Relaxed structures: Y

Films of Y with (10-10) faces were cut to different thicknesses. Each has the bulk's composition, and bare surfaces. The in-plane lattice was held at the bulk's, and all atoms relaxed.

The (10-10) surface of Y (P63/mmc), 9.3 Å film, relaxed in r2SCAN:
6
Lattice="3.6858 0 0 0 5.6936 0 0 0 20.2711" pbc="T T F"
Y 1.843 4.27 6.524
Y 0 1.423 7.609
Y 0 4.27 9.554
Y 1.843 1.423 10.717
Y 1.843 4.27 12.662
Y 0 1.423 13.747

The (10-10) surface of Y (P63/mmc), 9.3 Å film, relaxed in r2SCAN+rVV10:
6
Lattice="3.6697 0 0 0 5.6704 0 0 0 20.2711" pbc="T T F"
Y 1.835 4.253 6.519
Y 0 1.418 7.621
Y 0 4.253 9.553
Y 1.835 1.418 10.718
Y 1.835 4.253 12.65
Y 0 1.418 13.752

The (10-10) surface of Y (P63/mmc), 12.5 Å film, relaxed in r2SCAN:
8
Lattice="3.6858 0 0 0 5.6936 0 0 0 23.3873" pbc="T T F"
Y 1.843 4.27 6.475
Y 0 1.423 7.573
Y 0 4.27 9.507
Y 1.843 1.423 10.615
Y 1.843 4.27 12.772
Y 0 1.423 13.88
Y 0 4.27 15.814
Y 1.843 1.423 16.913

The (10-10) surface of Y (P63/mmc), 12.5 Å film, relaxed in r2SCAN+rVV10:
8
Lattice="3.6697 0 0 0 5.6704 0 0 0 23.3873" pbc="T T F"
Y 1.835 4.253 6.479
Y 0 1.418 7.587
Y 0 4.253 9.514
Y 1.835 1.418 10.621
Y 1.835 4.253 12.767
Y 0 1.418 13.874
Y 0 4.253 15.8
Y 1.835 1.418 16.908

The (10-10) surface of Y (P63/mmc), 15.6 Å film, relaxed in r2SCAN:
10
Lattice="3.6858 0 0 0 5.6936 0 0 0 26.5035" pbc="T T F"
Y 1.843 4.27 6.452
Y 0 1.423 7.538
Y 0 4.27 9.489
Y 1.843 1.423 10.589
Y 1.843 4.27 12.734
Y 0 1.423 13.769
Y 0 4.27 15.915
Y 1.843 1.423 17.015
Y 1.843 4.27 18.966
Y 0 1.423 20.052

The (10-10) surface of Y (P63/mmc), 15.6 Å film, relaxed in r2SCAN+rVV10:
10
Lattice="3.6697 0 0 0 5.6704 0 0 0 26.5035" pbc="T T F"
Y 1.835 4.253 6.461
Y 0 1.418 7.558
Y 0 4.253 9.5
Y 1.835 1.418 10.601
Y 1.835 4.253 12.733
Y 0 1.418 13.77
Y 0 4.253 15.902
Y 1.835 1.418 17.004
Y 1.835 4.253 18.945
Y 0 1.418 20.043

The (10-10) surface of Y (P63/mmc), 18.7 Å film, relaxed in r2SCAN:
12
Lattice="3.6858 0 0 0 5.6936 0 0 0 29.6197" pbc="T T F"
Y 1.843 4.27 6.41
Y 0 1.423 7.501
Y 0 4.27 9.449
Y 1.843 1.423 10.554
Y 1.843 4.27 12.701
Y 0 1.423 13.751
Y 0 4.27 15.868
Y 1.843 1.423 16.919
Y 1.843 4.27 19.065
Y 0 1.423 20.17
Y 0 4.27 22.118
Y 1.843 1.423 23.21

The (10-10) surface of Y (P63/mmc), 18.7 Å film, relaxed in PBEsol:
12
Lattice="3.5983 0 0 0 5.5938 0 0 0 29.6197" pbc="T T F"
Y 1.799 4.195 6.589
Y 0 1.398 7.659
Y 0 4.195 9.574
Y 1.799 1.398 10.646
Y 1.799 4.195 12.749
Y 0 1.398 13.776
Y 0 4.195 15.844
Y 1.799 1.398 16.871
Y 1.799 4.195 18.973
Y 0 1.398 20.046
Y 0 4.195 21.96
Y 1.799 1.398 23.031

The (10-10) surface of Y (P63/mmc), 18.7 Å film, relaxed in r2SCAN+rVV10:
12
Lattice="3.6697 0 0 0 5.6704 0 0 0 29.6197" pbc="T T F"
Y 1.835 4.253 6.426
Y 0 1.418 7.527
Y 0 4.253 9.467
Y 1.835 1.418 10.571
Y 1.835 4.253 12.706
Y 0 1.418 13.757
Y 0 4.253 15.863
Y 1.835 1.418 16.913
Y 1.835 4.253 19.048
Y 0 1.418 20.153
Y 0 4.253 22.093
Y 1.835 1.418 23.194
